Relaxed structures: Pt5Pd

One point defect at a time was put into Pt5Pd: Pt vacancy (site 3 of 3); B interstitial. The perfect cell has 24 atoms. Its lattice was held, and the atoms relaxed.

A neutral Pt vacancy (site 3 of 3) in Pt5Pd (P4/mmm), 24-atom cell, relaxed in r2SCAN:
{"group": "I4mm", "cell": {"a": 5.566, "c": 23.555}, "sites": [["Pd", "8c", 0.2478, 0.2478, 0.7471], ["Pt", "2a", 0, 0, 0.1669], ["Pt", "2a", 0, 0, 0.3342], ["Pt", "2a", 0, 0, 0.5016], ["Pt", "2a", 0, 0, 0.8316], ["Pt", "2a", 0, 0, 0.9984], ["Pt", "4b", 0, 0.5, 0.0027], ["Pt", "4b", 0, 0.5, 0.1668], ["Pt", "4b", 0, 0.5, 0.3307], ["Pt", "8c", 0.2469, 0.2469, 0.5863], ["Pt", "8c", 0.2498, 0.2498, 0.4166]]}

A neutral Pt vacancy (site 3 of 3) in Pt5Pd (P4/mmm), 24-atom cell, relaxed in PBEsol:
{"group": "I4mm", "cell": {"a": 5.537, "c": 23.377}, "sites": [["Pd", "8c", 0.2478, 0.2478, 0.2473], ["Pt", "2a", 0, 0, 0.0015], ["Pt", "2a", 0, 0, 0.3316], ["Pt", "2a", 0, 0, 0.499], ["Pt", "2a", 0, 0, 0.6671], ["Pt", "2a", 0, 0, 0.8337], ["Pt", "4b", 0, 0.5, 0.0023], ["Pt", "4b", 0, 0.5, 0.1669], ["Pt", "4b", 0, 0.5, 0.3309], ["Pt", "8c", 0.247, 0.247, 0.0862], ["Pt", "8c", 0.2499, 0.2499, 0.9164]]}

A neutral B interstitial in Pt5Pd (P4/mmm), 24-atom cell, relaxed in r2SCAN:
{"group": "I4mm", "cell": {"a": 5.566, "c": 23.555}, "sites": [["B", "2a", 0, 0, 0.0788], ["Pd", "2a", 0, 0, 0.4933], ["Pd", "2a", 0, 0, 0.9914], ["Pd", "4b", 0, 0.5, 0.4945], ["Pt", "2a", 0, 0, 0.1681], ["Pt", "2a", 0, 0, 0.3299], ["Pt", "2a", 0, 0, 0.6661], ["Pt", "2a", 0, 0, 0.8309], ["Pt", "4b", 0, 0.5, 0.1658], ["Pt", "4b", 0, 0.5, 0.3303], ["Pt", "8c", 0.2402, 0.2402, 0.5795], ["Pt", "8c", 0.2487, 0.2487, 0.412], ["Pt", "8c", 0.2488, 0.2488, 0.7486]]}

A neutral B interstitial in Pt5Pd (P4/mmm), 24-atom cell, relaxed in PBEsol:
{"group": "I4mm", "cell": {"a": 5.537, "c": 23.377}, "sites": [["B", "2a", 0, 0, 0.0789], ["Pd", "2a", 0, 0, 0.4934], ["Pd", "2a", 0, 0, 0.9913], ["Pd", "4b", 0, 0.5, 0.4947], ["Pt", "2a", 0, 0, 0.1682], ["Pt", "2a", 0, 0, 0.33], ["Pt", "2a", 0, 0, 0.6661], ["Pt", "2a", 0, 0, 0.831], ["Pt", "4b", 0, 0.5, 0.1654], ["Pt", "4b", 0, 0.5, 0.3304], ["Pt", "8c", 0.2399, 0.2399, 0.5793], ["Pt", "8c", 0.2487, 0.2487, 0.7485], ["Pt", "8c", 0.2487, 0.2487, 0.4123]]}
